Computed properties of Nb3ZrO8 (I-42m)

Nb3ZrO8 was modelled from Hf3ZrO8 (I-42m; itself made from HfO2 by substitution) by replacing Hf by Nb.

PBEsol: plane-wave DFT (VASP), gave the structure
MACE-MPA-0: machine-learned potential, relaxed for itself

Computing times, on virtual CPUs of a shared server
Method | k-points | One run
PBEsol (VASP) | 9×9×9 | 3.8 min on 2 CPUs
MACE-MPA-0 | n/a | under 1 s on 1 CPU
One run is the wall time to compute the 12-atom cell from scratch, at fixed geometry with those k-points, plus any analysis of its bands, orbitals and charges, which differs between methods.

data_Nb3ZrO8
_symmetry_space_group_name_H-M 'I-42m'
_symmetry_Int_Tables_number 121
_cell_length_a 5.011
_cell_length_b 5.011
_cell_length_c 10.115
_cell_angle_alpha 90
_cell_angle_beta 90
_cell_angle_gamma 90
loop_
_atom_site_label
_atom_site_fract_x
_atom_site_fract_y
_atom_site_fract_z
O1 0.2266 0.2266 0.1505
O2 0.2316 0.2316 0.3968
Zr1 0 0 0
Nb1 0 0.5 0.25
Nb2 0 0 0.5

Formation energy (eV/atom): PBEsol gives −2.728, MACE-MPA-0 gives −2.693
Volume per atom (Å³): PBEsol gives 10.58, MACE-MPA-0 gives 11.34

It has no band gap in PBEsol, and the states at the Fermi level are mainly Nb d.

At 0 K, MACE-MPA-0 finds it unstable, with imaginary vibration at the zone centre (down to 95i cm⁻¹).